Relaxed structures: BeO

Shear strain was applied to BeO between [11-20] and [1-100]. The strain is the decrease of the right angle between them, in hundredths of a radian. Only the atoms relaxed in the strained cells.

BeO (P63mc), relaxed in HSE06 (VASP):
{"group": "P6_3mc", "cell": {"a": 2.688, "c": 4.363}, "sites": [["Be", "2b", "1/3", "2/3", 0.0001], ["O", "2b", "1/3", "2/3", 0.3779]]}

BeO (P63mc), relaxed in WC (GPAW):
{"group": "P6_3mc", "cell": {"a": 2.711, "c": 4.401}, "sites": [["Be", "2b", "1/3", "2/3", 0.0001], ["O", "2b", "1/3", "2/3", 0.3779]]}

BeO (P63mc), +1.8% shear strain between [11-20] and [1-100], relaxed in HSE06 (VASP):
{"group": "P2_1", "cell": {"a": 2.667, "b": 4.363, "c": 2.688, "beta": 119.22}, "sites": [["Be", "2a", 0.3333, 0.9999, 0.667], ["O", "2a", 0.3333, 0.6221, 0.6691]]}

BeO (P63mc), +1.8% shear strain between [11-20] and [1-100], relaxed in PBEsol (ABINIT):
{"group": "P2_1", "cell": {"a": 2.67, "b": 4.369, "c": 2.691, "beta": 119.22}, "sites": [["Be", "2a", 0.3333, 0.9999, 0.6671], ["O", "2a", 0.3333, 0.6221, 0.6692]]}

BeO (P63mc), +1.8% shear strain between [11-20] and [1-100], relaxed in r2SCAN (VASP):
{"group": "P2_1", "cell": {"a": 2.673, "b": 4.376, "c": 2.694, "beta": 119.22}, "sites": [["Be", "2a", 0.3333, 0.9999, 0.6668], ["O", "2a", 0.3333, 0.6221, 0.6691]]}

BeO (P63mc), +1.8% shear strain between [11-20] and [1-100], relaxed in WC (GPAW):
{"group": "P2_1", "cell": {"a": 2.689, "b": 4.401, "c": 2.711, "beta": 119.22}, "sites": [["Be", "2a", 0.3333, 0.9999, 0.6671], ["O", "2a", 0.3333, 0.6221, 0.6692]]}

BeO (P63mc), +3.6% shear strain between [11-20] and [1-100], relaxed in HSE06 (VASP):
{"group": "P2_1", "cell": {"a": 2.646, "b": 4.363, "c": 2.688, "beta": 118.44}, "sites": [["Be", "2a", 0.3333, 0.9999, 0.6672], ["O", "2a", 0.333, 0.6221, 0.6715]]}

BeO (P63mc), +3.6% shear strain between [11-20] and [1-100], relaxed in PBEsol (ABINIT):
{"group": "P2_1", "cell": {"a": 2.649, "b": 4.369, "c": 2.691, "beta": 118.44}, "sites": [["Be", "2a", 0.3332, 0.9999, 0.6674], ["O", "2a", 0.333, 0.6221, 0.6716]]}

BeO (P63mc), +3.6% shear strain between [11-20] and [1-100], relaxed in r2SCAN (VASP):
{"group": "P2_1", "cell": {"a": 2.652, "b": 4.376, "c": 2.695, "beta": 118.44}, "sites": [["Be", "2a", 0.3333, 0.9999, 0.6671], ["O", "2a", 0.333, 0.6221, 0.6713]]}

BeO (P63mc), +3.6% shear strain between [11-20] and [1-100], relaxed in WC (GPAW):
{"group": "P2_1", "cell": {"a": 2.668, "b": 4.401, "c": 2.711, "beta": 118.44}, "sites": [["Be", "2a", 0.3333, 0.9998, 0.6675], ["O", "2a", 0.333, 0.6222, 0.6718]]}

BeO (P63mc), +5.4% shear strain between [11-20] and [1-100], relaxed in HSE06 (VASP):
{"group": "P2_1", "cell": {"a": 2.625, "b": 4.363, "c": 2.689, "beta": 117.66}, "sites": [["Be", "2a", 0.3332, 0.9999, 0.6674], ["O", "2a", 0.3326, 0.6221, 0.6738]]}

BeO (P63mc), +5.4% shear strain between [11-20] and [1-100], relaxed in PBEsol (ABINIT):
{"group": "P2_1", "cell": {"a": 2.628, "b": 4.369, "c": 2.692, "beta": 117.66}, "sites": [["Be", "2a", 0.3332, 0.9998, 0.6678], ["O", "2a", 0.3327, 0.6222, 0.674]]}

BeO (P63mc), +5.4% shear strain between [11-20] and [1-100], relaxed in r2SCAN (VASP):
{"group": "P2_1", "cell": {"a": 2.632, "b": 4.376, "c": 2.695, "beta": 117.66}, "sites": [["Be", "2a", 0.3332, 0.9999, 0.6672], ["O", "2a", 0.3326, 0.6221, 0.6735]]}

BeO (P63mc), +5.4% shear strain between [11-20] and [1-100], relaxed in WC (GPAW):
{"group": "P2_1", "cell": {"a": 2.647, "b": 4.401, "c": 2.712, "beta": 117.66}, "sites": [["Be", "2a", 0.3332, 0.9998, 0.6679], ["O", "2a", 0.3326, 0.6222, 0.6741]]}
